Relaxed structures: Lu

Films of Lu with (11-20) faces were cut to different thicknesses. Each has the bulk's composition, and bare surfaces. The in-plane lattice was held at the bulk's, and all atoms relaxed.

The (11-20) surface of Lu (P63/mmc), 5.3 Å film, relaxed in PBE (VASP):
6
Lattice="5.4643 0 0 0 6.0809 0 0 0 16.5096" pbc="T T F"
Lu 4.098 1.135 6.59
Lu 1.366 4.946 6.59
Lu 1.366 1.893 8.255
Lu 4.098 4.188 8.255
Lu 4.098 1.135 9.92
Lu 1.366 4.946 9.92

The (11-20) surface of Lu (P63/mmc), 7.0 Å film, relaxed in PBE (VASP):
8
Lattice="5.4643 0 0 0 6.0809 0 0 0 18.2644" pbc="T T F"
Lu 4.098 1.125 6.573
Lu 1.366 4.956 6.573
Lu 1.366 1.953 8.327
Lu 4.098 4.128 8.327
Lu 4.098 1.087 9.937
Lu 1.366 4.993 9.937
Lu 1.366 1.916 11.691
Lu 4.098 4.165 11.691

The (11-20) surface of Lu (P63/mmc), 8.8 Å film, relaxed in PBE (VASP):
10
Lattice="5.4643 0 0 0 6.0809 0 0 0 20.0191" pbc="T T F"
Lu 4.098 1.077 6.607
Lu 1.366 5.004 6.607
Lu 1.366 1.975 8.298
Lu 4.098 4.106 8.298
Lu 4.098 1.056 10.01
Lu 1.366 5.025 10.01
Lu 1.366 1.975 11.721
Lu 4.098 4.106 11.721
Lu 4.098 1.077 13.412
Lu 1.366 5.004 13.412

The (11-20) surface of Lu (P63/mmc), 10.5 Å film, relaxed in PBE (VASP):
12
Lattice="5.4643 0 0 0 6.0809 0 0 0 21.7739" pbc="T T F"
Lu 4.098 1.101 6.584
Lu 1.366 4.98 6.584
Lu 1.366 1.968 8.308
Lu 4.098 4.113 8.308
Lu 4.098 1.046 9.988
Lu 1.366 5.035 9.988
Lu 1.366 1.994 11.786
Lu 4.098 4.087 11.786
Lu 4.098 1.072 13.466
Lu 1.366 5.009 13.466
Lu 1.366 1.939 15.189
Lu 4.098 4.142 15.189
